TiV5Sn2O2 (Amm2)

TiV5Sn2O2 was derived from Ti3SnO (Cmcm) by replacing 83.3% of the Ti by V in an ordered pattern.

Structure relaxed by r2SCAN in the program VASP. Also run on that structure: optPBE-vdW (VASP). Relaxed separately: PBEsol (GPAW).

Computing times, on virtual CPUs of a shared Intel Xeon server
Method | k-points | One run
r2SCAN (VASP) | 10×10×4 | not given
r2SCAN (GPAW) | 10×10×4 | 22 min on 8 CPUs
PBEsol (GPAW) | 10×10×4 | 5.8 min on 8 CPUs
optPBE-vdW (VASP) | 10×10×4 | not given
PBEsol+DMFT (w2dynamics) | 12×12×4 | not given
One run is the wall time to compute the 10-atom cell from scratch, at fixed geometry with those k-points, plus any analysis of its bands, orbitals and charges, which differs between methods. DMFT's k-points and times are for primitive cells, which can have fewer atoms, and one run covers its bands and all the iterations of its loop.

optPBE-vdW is a nonlocal van der Waals functional whose exchange was fitted to molecular dimers. The density of states is a broadened average over interpolated bands, and can be 20% or more from the value at the Fermi level itself.

Property | r2SCAN | PBEsol | optPBE-vdW
Formation energy (eV/atom) | −0.866 | −0.855 | n/a
Volume per atom (Å³) | 13.93 | 13.59 | n/a
Density of states within 0.4 eV of E_F (states/eV per atom) | 0.69 | 0.81 | 0.78

It has no band gap in r2SCAN, and the states at the Fermi level are mainly V d. The machine-learned potential PET-OMat-S has no result, as it relaxes the crystal to another structure. Dynamical mean-field theory (PBEsol+DMFT in w2dynamics; U = 4.6 eV and J = 0.57 eV on Ti d; U = 5.8 eV and J = 0.64 eV on V d; a static U of 8 eV on O p) describes the paramagnet at 600 K. Such results depend on U and J, and some true Mott insulators stay metals. The paramagnet is a Fermi liquid. It has a mass enhancement of 1.4 and no large unscreened d moment.

The crystal is orthorhombic, Amm2 (No. 38), with a = 7.940 Å, b = 3.320 Å, c = 10.565 Å. Its sites are O 4c (0.248, 0, 0.9995); Ti 2b (1/2, 0, 0.0285); V 2a (0, 0, 0.9747), 4c (0.289, 0, 0.3926), 4c (0.202, 0, 0.6048); Sn 2b (1/2, 0, 0.7467), 2a (0, 0, 0.2563).